Relaxed structures from a DFT study of Ga on Ge's site in GeSe2 (I-42d)

They can include metastable forms and reference structures, such as a clean host or a free molecule. Learned potentials proposed many of the starting structures, and made any amorphous part.

A periodic cell (GaGe15Se32, charge -1), relaxed in r2SCAN+rVV10:
48
Lattice="-11.5864 0 0 0 -11.5864 0 -5.7932 -5.7932 9.6418" pbc="T T T"
Ge -0.003 -5.791 0.001
Se -10.12 -10.112 1.205
Se -4.36 -10.144 1.214
Se -7.232 -7.252 1.195
Se -1.421 -7.238 1.22
Se -10.172 -4.348 1.223
Se -4.355 -4.344 1.201
Se -7.228 -1.452 1.204
Se -1.47 -1.466 1.19
Ge -11.538 -8.706 2.389
Ge -5.792 -8.69 2.417
Ge -11.644 -2.871 2.38
Ge -5.792 -2.897 2.415
Se -4.351 -13.06 3.64
Se -10.14 -13.044 3.57
Se -13.028 -10.125 3.588
Se -7.233 -10.11 3.644
Se -4.339 -7.251 3.614
Se -10.149 -7.238 3.646
Se -13.015 -4.344 3.647
Se -7.242 -4.332 3.616
Ge -14.461 -8.693 4.807
Ge -8.692 -8.664 4.837
Ge -14.483 -2.921 4.833
Ge -8.719 -2.893 4.801
Se -13.044 -13.039 6.026
Se -7.271 -13.029 5.999
Se -4.325 -10.15 5.997
Se -10.134 -10.136 6.024
Se -13.034 -7.229 5.99
Se -10.139 -4.359 5.991
Se -7.255 -7.241 6.06
Se -4.331 -4.353 6.052
Ge -14.484 -11.588 7.222
Ge -8.693 -11.586 7.223
Ge -14.496 -5.839 7.251
Ge -8.666 -5.736 7.252
Se -13.026 -15.956 8.416
Se -7.255 -15.903 8.427
Se -15.933 -13.021 8.428
Se -10.131 -13.026 8.444
Se -7.238 -10.151 8.421
Se -13.038 -10.148 8.436
Se -15.899 -7.254 8.44
Se -10.134 -7.21 8.416
Ga -5.791 -17.371 9.636
Ge -11.588 -11.587 9.64
Ge -11.586 -5.795 9.632

A periodic cell (GaGe15Se32, charge +1), relaxed in r2SCAN+rVV10:
48
Lattice="-11.5864 0 0 0 -11.5864 0 -5.7932 -5.7932 9.6418" pbc="T T T"
Ge -5.788 -11.576 0.026
Ge -11.577 -5.786 0.026
Ge -5.795 -5.802 0.038
Se -1.47 -7.3 1.147
Se -4.348 -10.121 1.222
Se -7.242 -7.25 1.234
Se -4.354 -4.354 1.233
Se -10.108 -4.275 1.155
Se -7.242 -1.463 1.185
Se -0.929 -12.418 1.423
Se -10.682 -10.793 1.451
Ge -5.816 -8.718 2.44
Ge -5.774 -2.859 2.412
Ge -11.786 -8.773 2.482
Ge -11.407 -2.813 2.472
Se -10.087 -7.429 3.382
Se -13.084 -4.176 3.381
Se -4.316 -12.955 3.55
Se -7.251 -10.213 3.602
Se -4.433 -7.241 3.682
Se -7.139 -4.328 3.682
Se -9.985 -13.049 3.767
Se -13.197 -10.119 3.778
Ge -2.868 -14.376 4.758
Ge -8.715 -8.788 4.786
Ge -8.605 -2.959 4.926
Ge -2.994 -8.618 4.955
Se -12.935 -7.208 5.922
Se -7.346 -7.223 5.925
Se -10.224 -4.364 5.909
Se -4.233 -4.34 5.915
Se -13.003 -13.041 6.053
Se -7.231 -13.008 6.1
Se -4.367 -10.195 6.103
Se -10.166 -10.135 6.07
Ge -8.819 -5.813 7.139
Ge -14.324 -5.734 7.118
Ge -14.463 -11.612 7.27
Ge -8.707 -11.571 7.278
Se -7.401 -15.868 8.243
Se -15.772 -7.283 8.158
Se -13.046 -15.906 8.506
Se -15.921 -13.047 8.497
Se -10.143 -13.029 8.458
Se -13.022 -10.16 8.454
Se -7.244 -10.127 8.494
Se -10.116 -7.243 8.502
Ga -5.771 -5.772 8.871

A periodic cell (GaGe15Se32, net moment 1 μB), relaxed in r2SCAN+rVV10:
48
Lattice="-11.5864 0 0 0 -11.5864 0 -5.7932 -5.7932 9.6418" pbc="T T T"
Ga -11.576 -11.568 0.029
Ge -0.004 -5.786 0.006
Se -4.344 -10.152 1.228
Se -10.1 -10.102 1.216
Se -7.232 -7.262 1.171
Se -1.431 -7.261 1.197
Se -10.168 -4.342 1.226
Se -4.356 -4.342 1.2
Se -1.477 -1.492 1.179
Se -7.24 -1.449 1.192
Ge -11.537 -8.696 2.399
Ge -5.778 -8.667 2.415
Ge -11.639 -2.885 2.408
Ge -5.798 -2.885 2.41
Se -10.129 -13.031 3.556
Se -4.321 -13.047 3.611
Se -13.026 -10.125 3.588
Se -4.308 -7.223 3.588
Se -7.233 -4.324 3.626
Se -7.204 -10.089 3.664
Se -10.159 -7.21 3.65
Se -13.012 -4.359 3.671
Ge -8.712 -14.465 4.805
Ge -14.469 -8.684 4.804
Ge -8.691 -8.643 4.838
Ge -14.492 -2.925 4.845
Se -13.045 -13.051 6.036
Se -7.259 -13.009 5.992
Se -4.333 -10.156 5.983
Se -10.133 -10.131 6.006
Se -13.036 -7.23 5.997
Se -10.136 -4.368 5.981
Se -7.245 -7.234 6.073
Se -4.351 -4.364 6.058
Ge -14.486 -11.584 7.226
Ge -8.684 -11.561 7.222
Ge -14.507 -5.843 7.264
Ge -8.663 -5.729 7.262
Se -13.017 -15.95 8.397
Se -7.212 -15.884 8.414
Se -15.925 -13.023 8.444
Se -10.107 -13.012 8.449
Se -13.032 -10.134 8.417
Se -7.213 -10.123 8.412
Se -10.111 -7.203 8.44
Se -15.911 -7.266 8.461
Ge -11.585 -17.373 9.641
Ge -11.592 -11.577 9.631

A periodic cell (GaGe31Se64, charge -1), relaxed in r2SCAN+rVV10:
96
Lattice="0 -11.5864 -9.6418 -11.5864 0 -9.6418 11.5864 0 -9.6418" pbc="T T T"
Se -1.446 -10.121 -25.337
Ge -2.877 -8.697 -24.114
Se -4.327 -10.125 -22.893
Se 1.468 -10.132 -22.896
Se -1.453 -7.24 -22.897
Ge -2.896 -11.585 -21.695
Ge -2.891 -5.791 -21.693
Se -7.235 -10.164 -20.522
Se -1.446 -10.147 -20.489
Se 4.332 -10.149 -20.477
Se -4.346 -7.228 -20.491
Se 1.44 -7.22 -20.497
Se -1.455 -4.35 -20.481
Ge -5.801 -11.582 -19.293
Ge 0.001 -11.585 -19.284
Ge 0.001 -5.782 -19.276
Se -10.117 -10.108 -18.083
Se -4.365 -10.139 -18.076
Se 1.439 -10.138 -18.081
Se 7.237 -10.132 -18.089
Se -1.435 -7.251 -18.089
Se -7.234 -7.24 -18.083
Se 4.36 -7.24 -18.078
Se -4.352 -4.339 -18.088
Se -1.466 -1.468 -18.08
Se 1.419 -4.348 -18.048
Ge -11.531 -8.708 -16.89
Ge -5.797 -8.683 -16.872
Ge 0.001 -8.689 -16.873
Ge 5.796 -8.696 -16.874
Ge -5.79 -2.9 -16.873
Ge -0.054 -2.873 -16.89
Se -7.235 -10.116 -15.657
Se -1.451 -10.12 -15.671
Se 4.343 -10.132 -15.674
Se 1.458 -7.256 -15.676
Se 7.244 -7.258 -15.667
Se -4.334 -7.244 -15.69
Se -7.255 -4.339 -15.693
Se 4.34 -4.326 -15.67
Se -4.353 -1.467 -15.657
Se 1.445 -1.461 -15.692
Se -10.159 -7.235 -15.622
Se -1.429 -4.348 -15.628
Ge -8.689 -8.674 -14.464
Ge -2.908 -8.688 -14.462
Ge 2.89 -8.706 -14.457
Ge -8.677 -2.893 -14.462
Ge -2.895 -2.907 -14.466
Ge 2.879 -2.886 -14.473
Se -4.347 -10.154 -13.3
Se -1.468 -7.231 -13.271
Se 4.328 -7.239 -13.265
Se -10.117 -4.349 -13.268
Se 1.455 -4.339 -13.253
Se 7.26 -4.339 -13.258
Se 4.328 -1.456 -13.254
Se -7.239 -1.423 -13.304
Se -1.465 -1.447 -13.26
Se 1.464 -10.134 -13.231
Se -7.245 -7.249 -13.235
Se -4.338 -4.329 -13.232
Ge -8.684 -5.787 -12.05
Ge -2.902 -5.796 -12.052
Ge 2.891 -5.793 -12.053
Ge 2.897 -0.001 -12.052
Ge -2.875 -11.531 -12.036
Ge -8.711 -0.051 -12.035
Se -1.443 -4.363 -10.852
Se 7.234 -1.417 -10.884
Se -1.474 -10.116 -10.846
Se -4.342 -7.235 -10.841
Se 1.451 -7.232 -10.843
Se 4.341 -4.356 -10.845
Se -7.246 -4.348 -10.837
Se -10.114 -1.465 -10.849
Se -4.333 -1.435 -10.837
Se 1.444 -1.438 -10.85
Ge 5.804 0 -9.651
Ga 0.002 -11.583 -9.643
Ge -5.792 -5.791 -9.646
Ge 0 -5.799 -9.634
Ge 5.794 -5.791 -9.64
Se 1.438 -4.328 -8.451
Se -1.418 -7.23 -8.402
Se -4.358 -4.34 -8.44
Se -7.234 -1.446 -8.442
Se -1.437 -1.441 -8.434
Se 4.366 -1.438 -8.429
Ge -5.795 -2.889 -7.232
Ge 0 -2.895 -7.23
Se -1.46 -4.327 -6.035
Se -4.346 -1.453 -6.028
Se 1.449 -1.463 -6.026
Ge -2.887 -2.877 -4.813
Se -1.463 -1.444 -3.593

A periodic cell (GaGe31Se64, charge +1), relaxed in r2SCAN+rVV10:
96
Lattice="0 -11.5864 -9.6418 -11.5864 0 -9.6418 11.5864 0 -9.6418" pbc="T T T"
Se 0.92 -10.774 -27.445
Se -1.615 -10.074 -25.067
Ge 2.867 -8.776 -24.168
Se 1.462 -10.17 -22.875
Se -4.42 -10.088 -22.8
Se -1.493 -7.165 -22.831
Ge -2.931 -11.561 -21.682
Se 4.398 -10.128 -20.551
Se -7.384 -10.221 -20.467
Se -1.461 -10.144 -20.479
Se -4.282 -7.17 -20.456
Se 1.465 -7.176 -20.525
Se -1.364 -4.221 -20.487
Ge 5.87 -11.522 -19.323
Ge -5.792 -5.791 -19.27
Ge 0.072 -5.691 -19.308
Se 4.37 -7.22 -18.167
Se 1.546 -4.201 -18.155
Se -4.414 -10.197 -18.148
Se 1.457 -10.121 -18.128
Se 7.287 -10.039 -18.13
Se -7.257 -7.27 -18.141
Se -1.366 -7.133 -18.102
Se -4.326 -4.311 -18.145
Se -0.918 -0.808 -17.803
Ge -5.854 -8.756 -16.95
Ge 0.045 -8.643 -16.932
Ge 5.824 -8.619 -16.92
Ge 5.767 -2.966 -16.921
Ge 11.374 -8.767 -16.783
Ge 0.217 -2.817 -16.788
Se -7.344 -10.216 -15.804
Se -1.451 -10.084 -15.795
Se 4.386 -10.087 -15.756
Se -10.152 -7.386 -15.84
Se -4.418 -7.269 -15.798
Se -7.167 -4.314 -15.798
Se -1.433 -4.195 -15.848
Se -4.242 -1.37 -15.798
Se 1.489 -7.217 -15.707
Se 7.182 -7.147 -15.641
Se 4.405 -4.437 -15.646
Se 1.616 -1.511 -15.426
Ge -2.921 -8.659 -14.606
Ge 2.94 -8.672 -14.529
Ge -2.86 -2.808 -14.526
Ge 8.547 -8.55 -14.32
Ge 3.043 -3.034 -14.322
Se -1.483 -7.156 -13.462
Se -10.098 -4.424 -13.455
Se -7.169 -1.483 -13.452
Se 1.507 -10.194 -13.42
Se -4.414 -10.098 -13.45
Se -7.265 -7.286 -13.404
Se -4.316 -4.296 -13.401
Se 4.352 -7.29 -13.22
Se 1.495 -4.418 -13.19
Se 7.238 -4.289 -13.215
Se 4.425 -1.494 -13.162
Se -1.453 -1.412 -13.237
Ge -2.959 -11.514 -12.244
Ge -8.671 -5.816 -12.18
Ge -2.91 -5.771 -12.182
Ge 2.877 -5.918 -11.984
Ge 8.711 -5.667 -11.983
Ge 2.937 -0.026 -12.038
Se -1.518 -10.013 -11.132
Se -10.07 -1.569 -11.137
Se -4.366 -7.225 -11.01
Se -7.219 -4.36 -11.005
Se -1.461 -4.411 -10.882
Se -4.396 -1.456 -10.914
Se 1.364 -7.364 -10.846
Se 4.281 -4.415 -10.812
Se 1.464 -1.443 -10.839
Se 7.384 -1.362 -10.826
Ga 0.002 -11.583 -10.383
Ge -5.79 -5.792 -9.762
Ge -0.067 -5.894 -9.664
Ge -5.866 -0.062 -9.685
Ge 0.003 0 -9.653
Se -1.542 -7.38 -8.505
Se -4.365 -4.362 -8.529
Se 1.371 -4.449 -8.46
Se -7.282 -1.542 -8.487
Se -1.454 -1.462 -8.484
Se 4.418 -1.383 -8.499
Ge -0.042 -2.942 -7.29
Ge 5.858 -2.829 -7.306
Se -1.488 -4.365 -6.065
Se -4.386 -1.496 -6.111
Se 1.452 -1.5 -6.15
Ge 2.925 -2.924 -4.962
Ge -2.937 -2.909 -4.885
Se -1.503 -1.387 -3.778
Ge 2.962 -0.07 -2.603

A periodic cell (GaGe31Se64, net moment 1 μB), relaxed in r2SCAN+rVV10:
96
Lattice="0 -11.5864 -9.6418 -11.5864 0 -9.6418 11.5864 0 -9.6418" pbc="T T T"
Se -1.443 -10.127 -25.32
Ge -2.89 -8.698 -24.105
Se -4.337 -10.135 -22.894
Se 1.468 -10.133 -22.894
Se -1.46 -7.244 -22.892
Ge 2.899 -5.791 -21.685
Se -7.255 -10.164 -20.498
Se -1.453 -10.152 -20.486
Se 4.343 -10.152 -20.479
Se -4.348 -7.232 -20.488
Se 1.442 -7.227 -20.488
Se -1.45 -4.354 -20.484
Ge -5.803 -11.584 -19.283
Ge 0.001 -5.79 -19.272
Ge 5.791 -5.796 -19.28
Ga -0.002 -0.002 -19.28
Se -10.118 -10.119 -18.064
Se -4.364 -10.14 -18.075
Se 1.436 -10.142 -18.076
Se 7.235 -10.139 -18.074
Se -7.237 -7.244 -18.084
Se -1.439 -7.245 -18.077
Se 4.355 -7.243 -18.071
Se -4.353 -4.343 -18.088
Se 1.422 -4.336 -18.059
Se -1.474 -1.467 -18.064
Ge -11.542 -8.701 -16.872
Ge -5.798 -8.686 -16.872
Ge -0.003 -8.695 -16.871
Ge 5.792 -8.694 -16.866
Ge -5.794 -2.905 -16.874
Ge -0.054 -2.889 -16.875
Ge 5.788 -2.9 -16.866
Se -7.238 -10.119 -15.655
Se -1.458 -10.126 -15.668
Se 4.342 -10.137 -15.667
Se 1.445 -7.26 -15.66
Se 7.242 -7.256 -15.663
Se -4.343 -7.245 -15.679
Se -7.252 -4.345 -15.685
Se 4.333 -4.336 -15.667
Se -4.358 -1.473 -15.652
Se 1.433 -1.467 -15.676
Se -10.153 -7.229 -15.626
Se -1.444 -4.36 -15.628
Ge -8.688 -8.673 -14.458
Ge -2.914 -8.694 -14.46
Ge 2.891 -8.706 -14.453
Ge -8.675 -2.896 -14.461
Ge -2.905 -2.916 -14.456
Ge 2.883 -2.893 -14.463
Se -4.358 -10.151 -13.287
Se -1.469 -7.243 -13.259
Se 4.329 -7.248 -13.257
Se -10.121 -4.341 -13.255
Se 7.251 -4.34 -13.253
Se -1.473 -1.455 -13.254
Se 4.332 -1.454 -13.256
Se -7.233 -1.435 -13.291
Se 1.461 -10.15 -13.233
Se -7.246 -7.241 -13.236
Se -4.349 -4.344 -13.231
Se 1.452 -4.345 -13.248
Ge 2.894 -5.798 -12.05
Ge -2.887 -11.539 -12.037
Ge -2.905 -5.798 -12.043
Ge 8.687 -5.793 -12.049
Ge -8.702 -0.053 -12.036
Ge -2.904 -0.003 -12.048
Ge 2.899 -0.002 -12.049
Se 7.244 -1.424 -10.865
Se -1.475 -10.113 -10.841
Se -4.341 -7.24 -10.829
Se 1.438 -7.237 -10.849
Se -7.252 -4.35 -10.825
Se -1.45 -4.363 -10.842
Se 4.337 -4.358 -10.842
Se -10.115 -1.479 -10.841
Se -4.35 -1.439 -10.837
Se 1.446 -1.439 -10.849
Ge -0.006 -5.8 -9.63
Ge 5.791 -5.794 -9.641
Ge -0.001 -0.002 -9.642
Ge 5.8 -0.004 -9.641
Se -1.426 -7.251 -8.414
Se -4.36 -4.344 -8.433
Se 1.435 -4.345 -8.438
Se -7.239 -1.444 -8.425
Se -1.439 -1.447 -8.432
Se 4.359 -1.447 -8.431
Ge -0.001 -2.898 -7.229
Se -1.454 -4.332 -6.023
Se -4.35 -1.457 -6.023
Se 1.45 -1.466 -6.023
Ge -2.895 -2.887 -4.81
Se -1.463 -1.439 -3.597

A periodic cell (GaGe15Se32, charge +1), relaxed in r2SCAN+rVV10:
48
Lattice="-11.5864 0 0 0 -11.5864 0 -5.7932 -5.7932 9.6418" pbc="T T T"
Ge -5.752 -11.511 0.005
Ga -0.505 -11.275 0.418
Se -1.399 -1.76 0.865
Se -4.341 -4.305 1.103
Se -4.341 -10.07 1.241
Se -1.392 -7.25 1.238
Se -10.071 -4.411 1.151
Se -7.224 -1.347 1.189
Se -10.184 -10.232 1.305
Se -7.237 -7.212 1.251
Ge -11.54 -2.964 2.315
Ge -5.763 -2.843 2.315
Ge -5.814 -8.661 2.446
Ge -11.506 -8.64 2.458
Se -10.147 -13.057 3.503
Se -4.297 -12.974 3.479
Se -13.03 -4.367 3.545
Se -7.181 -4.289 3.538
Se -12.929 -10.16 3.624
Se -7.279 -10.075 3.649
Se -4.304 -7.26 3.638
Se -10.228 -7.197 3.814
Ge -2.983 -8.87 4.726
Ge -8.682 -2.883 4.728
Ge -2.841 -2.82 4.653
Ge -8.673 -8.633 4.918
Se -13 -13.032 5.946
Se -7.25 -13.017 5.916
Se -10.125 -4.341 5.897
Se -4.315 -4.271 5.852
Se -4.392 -10.273 5.992
Se -10.11 -10.122 6.083
Se -7.215 -7.188 6.107
Se -13.336 -7.546 6.441
Ge -14.495 -11.704 7.207
Ge -8.671 -11.633 7.207
Ge -8.684 -5.687 7.214
Ge -14.367 -5.367 7.188
Se -15.217 -7.401 7.969
Se -7.264 -15.791 8.368
Se -12.842 -15.706 8.417
Se -15.933 -13.15 8.409
Se -13.061 -10.264 8.436
Se -7.17 -10.225 8.379
Se -10.149 -7.145 8.387
Se -10.087 -13.07 8.453
Ge -17.325 -11.654 9.613
Ge -11.554 -11.637 9.639

A periodic cell (GaGe15Se32, charge +1), relaxed in HSE06:
48
Lattice="-11.5864 0 0 0 -11.5864 0 -5.7932 -5.7932 9.6418" pbc="T T T"
Ge -5.795 -11.577 0.03
Ge -11.582 -5.787 0.037
Ge -5.798 -5.8 0.044
Se -4.367 -10.13 1.231
Se -7.236 -7.254 1.229
Se -1.457 -7.308 1.153
Se -4.358 -4.351 1.226
Se -10.123 -4.274 1.159
Se -7.226 -1.46 1.203
Se -0.912 -12.411 1.434
Se -10.701 -10.789 1.451
Ge -5.817 -8.711 2.437
Ge -5.769 -2.868 2.413
Ge -11.781 -8.777 2.485
Ge -11.404 -2.805 2.476
Se -10.087 -7.444 3.389
Se -13.079 -4.152 3.394
Se -4.326 -12.968 3.558
Se -7.24 -10.195 3.608
Se -4.428 -7.255 3.682
Se -7.144 -4.312 3.683
Se -9.993 -13.039 3.76
Se -13.182 -10.116 3.783
Ge -2.878 -14.377 4.766
Ge -8.711 -8.788 4.79
Ge -8.609 -14.532 4.916
Ge -2.993 -8.627 4.951
Se -12.945 -7.216 5.916
Se -7.352 -7.224 5.924
Se -10.207 -4.355 5.912
Se -4.226 -4.353 5.912
Se -13.014 -13.041 6.048
Se -7.246 -13.01 6.1
Se -4.355 -10.192 6.103
Se -10.158 -10.14 6.062
Ge -8.822 -5.815 7.129
Ge -14.322 -5.743 7.11
Ge -14.459 -11.611 7.265
Ge -8.712 -11.572 7.273
Se -7.406 -15.876 8.225
Se -15.761 -7.28 8.156
Se -13.034 -15.921 8.487
Se -15.917 -13.016 8.502
Se -10.139 -13.01 8.471
Se -13.022 -10.173 8.455
Se -7.246 -10.153 8.491
Se -10.13 -7.222 8.49
Ga -5.779 -5.785 8.862

A periodic cell (GaGe15Se32, net moment 1 μB), relaxed in HSE06:
48
Lattice="-11.5864 0 0 0 -11.5864 0 -5.7932 -5.7932 9.6418" pbc="T T T"
Ga -11.574 -11.564 0.046
Se -4.364 -10.156 1.225
Se -10.107 -10.103 1.236
Se -7.216 -7.256 1.175
Se -1.409 -7.263 1.194
Se -10.187 -4.348 1.224
Se -4.372 -4.343 1.198
Se -1.463 -1.503 1.194
Se -7.215 -1.444 1.199
Ge -11.535 -8.694 2.405
Ge -5.779 -8.664 2.411
Ge -11.633 -2.894 2.421
Ge -5.795 -2.889 2.409
Se -4.312 -13.062 3.6
Se -10.137 -13.046 3.569
Se -13.019 -10.111 3.593
Se -10.154 -7.221 3.648
Se -4.313 -7.24 3.592
Se -7.231 -4.308 3.629
Se -7.206 -10.068 3.658
Se -13.021 -4.349 3.668
Ge -8.711 -14.464 4.805
Ge -14.471 -8.687 4.803
Ge -8.689 -8.639 4.835
Ge -14.493 -2.924 4.843
Se -13.064 -13.053 6.035
Se -7.27 -13.014 5.995
Se -10.109 -10.128 6.007
Se -4.315 -10.149 5.993
Se -13.056 -7.241 6.005
Se -10.129 -4.353 5.982
Se -7.258 -7.228 6.068
Se -4.336 -4.365 6.054
Ge -14.483 -11.581 7.225
Ge -8.683 -11.563 7.22
Ge -8.679 -5.731 7.247
Ge -14.508 -5.84 7.263
Se -13.021 -15.964 8.397
Se -7.212 -15.909 8.399
Se -15.923 -13.005 8.437
Se -10.11 -12.995 8.443
Se -13.03 -10.148 8.416
Se -7.215 -10.139 8.41
Se -15.921 -7.252 8.449
Se -10.111 -7.189 8.441
Ge -11.588 -17.372 9.634
Ge -11.592 -11.577 9.629
Ge -5.798 -11.581 9.64

A periodic cell (GaGe15Se32, charge -1), relaxed in HSE06:
48
Lattice="-11.5864 0 0 0 -11.5864 0 -5.7932 -5.7932 9.6418" pbc="T T T"
Ge -0.005 -5.793 0.001
Se -10.131 -10.112 1.21
Se -4.372 -10.147 1.217
Se -7.213 -7.25 1.199
Se -1.406 -7.245 1.219
Se -10.184 -4.349 1.216
Se -4.375 -4.347 1.202
Se -7.211 -1.454 1.201
Se -1.458 -1.476 1.196
Ge -11.531 -8.7 2.395
Ge -5.795 -8.696 2.42
Ge -11.641 -2.879 2.385
Ge -5.795 -2.896 2.417
Se -10.137 -13.059 3.566
Se -4.352 -13.064 3.631
Se -13.029 -10.099 3.588
Se -7.233 -10.105 3.649
Se -4.338 -7.261 3.6
Se -7.244 -4.319 3.619
Se -10.156 -7.232 3.651
Se -13.012 -4.332 3.658
Ge -14.464 -8.683 4.804
Ge -8.696 -8.662 4.824
Ge -8.721 -2.894 4.801
Ge -2.901 -2.917 4.825
Se -13.066 -13.044 6.028
Se -7.284 -13.027 5.993
Se -10.106 -10.138 6.022
Se -4.3 -10.149 5.997
Se -13.038 -7.227 5.982
Se -10.13 -4.369 5.978
Se -7.28 -7.246 6.06
Se -4.301 -4.352 6.059
Ge -14.487 -11.59 7.23
Ge -8.689 -11.588 7.227
Ge -14.493 -5.852 7.253
Ge -8.672 -5.735 7.25
Se -13.027 -15.967 8.405
Se -7.261 -15.91 8.423
Se -15.93 -13.013 8.439
Se -10.129 -13.01 8.449
Se -13.039 -10.156 8.432
Se -7.24 -10.16 8.425
Se -15.897 -7.253 8.444
Se -10.133 -7.191 8.425
Ga -5.794 -17.373 9.636
Ge -11.592 -11.585 9.635
Ge -11.59 -5.788 9.632

A periodic cell (GaGe15Se32, net moment 1 μB), relaxed in HSE06:
48
Lattice="-11.5864 0 0 0 -11.5864 0 -5.7932 -5.7932 9.6418" pbc="T T T"
Ge -5.806 -11.56 0.039
Ge -5.792 -5.798 0.019
Se -4.367 -10.132 1.246
Se -1.402 -7.301 1.169
Se -7.213 -7.242 1.235
Se -10.196 -4.322 1.174
Se -4.369 -4.342 1.216
Se -7.228 -1.461 1.205
Se -1.472 -1.35 1.236
Se -10.179 -10.324 1.335
Ge -11.665 -2.881 2.342
Ge -11.546 -8.703 2.408
Ge -5.804 -2.899 2.42
Ge -5.78 -8.673 2.452
Se -4.361 -13.07 3.64
Se -10.191 -13.041 3.556
Se -13.019 -10.112 3.609
Se -10.116 -7.254 3.596
Se -4.313 -7.256 3.642
Se -13.036 -4.328 3.608
Se -7.277 -4.307 3.616
Se -7.215 -10.093 3.676
Ge -8.745 -14.462 4.793
Ge -14.446 -8.684 4.844
Ge -8.694 -8.669 4.847
Ge -2.903 -2.918 4.825
Se -13.034 -13.081 6.032
Se -7.31 -13.003 5.979
Se -4.287 -10.181 5.999
Se -10.15 -10.111 6.03
Se -12.996 -7.224 6.004
Se -4.311 -4.366 6.04
Se -10.179 -4.35 5.962
Se -7.286 -7.22 6.057
Ge -14.461 -11.624 7.224
Ge -8.724 -11.571 7.219
Ge -14.478 -5.843 7.229
Ge -8.701 -5.709 7.214
Se -7.276 -15.863 8.368
Se -15.956 -13.031 8.415
Se -13.045 -10.186 8.448
Se -7.249 -10.164 8.422
Se -15.888 -7.28 8.385
Se -13.09 -15.96 8.489
Se -10.131 -13.009 8.453
Se -10.104 -7.154 8.476
Ga -5.822 -5.807 9.465
Ge -5.804 -11.594 9.623

A periodic cell (GaGe15Se32, charge +1), relaxed in DD-RSH-CAM:
48
Lattice="-11.5864 0 0 0 -11.5864 0 -5.7932 -5.7932 9.6418" pbc="T T T"
Ge -5.794 -11.577 0.025
Ge -11.582 -5.788 0.031
Ge -5.797 -5.8 0.038
Se -4.376 -10.13 1.232
Se -7.225 -7.253 1.23
Se -1.446 -7.309 1.154
Se -4.37 -4.351 1.229
Se -10.136 -4.274 1.161
Se -7.218 -1.46 1.202
Se -0.908 -12.408 1.44
Se -10.706 -10.79 1.457
Ge -5.817 -8.71 2.443
Ge -5.771 -2.867 2.42
Ge -11.779 -8.778 2.49
Ge -11.406 -2.802 2.479
Se -10.085 -7.445 3.386
Se -13.078 -4.152 3.391
Se -4.327 -12.969 3.561
Se -7.238 -10.195 3.61
Se -4.427 -7.255 3.682
Se -7.145 -4.313 3.683
Se -9.99 -13.041 3.756
Se -13.182 -10.117 3.78
Ge -2.876 -14.378 4.762
Ge -8.711 -8.789 4.785
Ge -8.607 -14.53 4.913
Ge -2.993 -8.63 4.945
Se -12.952 -7.218 5.909
Se -7.365 -7.223 5.926
Se -10.204 -4.354 5.904
Se -4.215 -4.355 5.912
Se -13.026 -13.041 6.051
Se -7.254 -13.009 6.103
Se -4.347 -10.192 6.104
Se -10.147 -10.14 6.063
Ge -8.828 -5.81 7.129
Ge -14.318 -5.746 7.112
Ge -14.46 -11.609 7.273
Ge -8.712 -11.572 7.28
Se -7.412 -15.875 8.222
Se -15.754 -7.282 8.156
Se -13.032 -15.923 8.485
Se -15.916 -13.019 8.503
Se -10.139 -13.012 8.471
Se -13.021 -10.17 8.456
Se -7.246 -10.152 8.493
Se -10.131 -7.222 8.485
Ga -5.779 -5.785 8.861

A periodic cell (GaGe15Se32, net moment 1 μB), relaxed in DD-RSH-CAM:
48
Lattice="-11.5864 0 0 0 -11.5864 0 -5.7932 -5.7932 9.6418" pbc="T T T"
Ga -11.57 -11.564 0.068
Se -4.37 -10.158 1.221
Se -1.399 -7.269 1.183
Se -7.206 -7.248 1.176
Se -10.191 -4.347 1.222
Se -4.379 -4.34 1.196
Se -1.471 -1.516 1.212
Se -7.21 -1.438 1.201
Se -10.103 -10.09 1.254
Ge -11.53 -8.685 2.417
Ge -5.777 -8.66 2.409
Ge -11.634 -2.907 2.431
Ge -5.795 -2.885 2.406
Se -10.147 -13.058 3.58
Se -4.311 -13.067 3.6
Se -13.012 -10.106 3.595
Se -4.313 -7.246 3.597
Se -7.229 -4.305 3.623
Se -7.199 -10.068 3.652
Se -10.153 -7.215 3.66
Se -13.026 -4.361 3.669
Ge -8.704 -14.464 4.803
Ge -2.884 -8.692 4.802
Ge -8.684 -8.639 4.823
Ge -14.49 -2.926 4.838
Se -13.073 -13.053 6.036
Se -7.274 -13.013 5.998
Se -10.097 -10.123 6.002
Se -4.311 -10.147 5.995
Se -13.063 -7.247 6.009
Se -4.333 -4.366 6.047
Se -10.127 -4.336 5.985
Se -7.267 -7.218 6.061
Ge -14.483 -11.577 7.224
Ge -8.682 -11.56 7.219
Ge -8.693 -5.731 7.238
Ge -14.509 -5.84 7.259
Se -13.03 -15.971 8.406
Se -7.211 -15.911 8.39
Se -15.92 -13.002 8.432
Se -10.112 -12.993 8.433
Se -13.03 -10.154 8.418
Se -7.22 -10.145 8.42
Se -15.931 -7.254 8.432
Se -10.109 -7.19 8.441
Ge -11.587 -11.578 9.624
Ge -5.793 -11.582 9.634
Ge -11.588 -5.788 9.628
